Crystal record: Sn3MgSSe3 (R3m)

This crystal was modelled from Pb3CdSSe3 (R3m; itself made from Pb3CdSe4 by substitution) by replacing Pb by Sn, then replacing Cd by Mg.

We optimised the atoms and lattice with plane-wave PBEsol in our DFT code, keeping the symmetry. For comparison we relaxed it with the machine-learned potential PET-OMat-S, r2SCAN (VASP) and the hybrid HSE06 (our DFT code).

Computing times, on virtual CPUs of a shared AMD EPYC server
Method | k-points | One run
PBEsol (our DFT code) | 10×10×10 | 2.3 min on 1 CPU
r2SCAN (VASP) | 10×10×10 | not given
HSE06 (our DFT code) | 10×10×10 | 2.4 min on 16 CPUs
HSE06 (VASP) | 6×6×6 | not given
PET-OMat-S | n/a | under 1 s on 1 CPU
One run is the wall time to compute the 8-atom cell from scratch, at fixed geometry with those k-points, plus any analysis of its bands, orbitals and charges, which differs between methods.

The formation energy's elemental references include the S8 molecule. HSE06 tends to make a metal's bands too wide and its moments too large, so a GGA is often nearer to measurement. The density of states is a broadened average over interpolated bands, and can be 20% or more from the value at the Fermi level itself. A review of the runs doubts the volume per atom, formation energy and band gap from vdW-DF2 (VASP), as the cell's symmetry or starting geometry may have kept it from a lower structure.

Formation energy (eV/atom): PBEsol gives −0.631, PET-OMat-S gives −0.617, r2SCAN gives −0.640, HSE06 gives −0.609
Volume per atom (Å³): PBEsol gives 24.34, PET-OMat-S gives 25.60, r2SCAN gives 25.32, HSE06 gives 25.30
Bulk modulus (GPa): PET-OMat-S gives 36
Density of states at E_F (states/eV per atom): PBEsol gives 0.04, r2SCAN gives 0.02

It has no band gap in PBEsol, and the states at the Fermi level are mainly Sn p and Se p. vdW-DF2 typically makes a semiconductor's gap 1.0 eV too narrow. VdW-DF2 in the program VASP disagrees on the band gap, giving 0.67 eV.

At 0 K, PET-OMat-S finds no imaginary vibration in a supercell of 32 atoms.

The crystal is trigonal, R3m (No. 160, hexagonal axes), with a = 4.086 Å, c = 40.391 Å. Its sites are S 3a (0, 0, 0.3680); Se 3a (0, 0, 0.1213), 3a (0, 0, 0.6318), 3a (0, 0, 0.8762); Mg 3a (0, 0, 0.0034); Sn 3a (0, 0, 0.2544), 3a (0, 0, 0.4998), 3a (0, 0, 0.7451).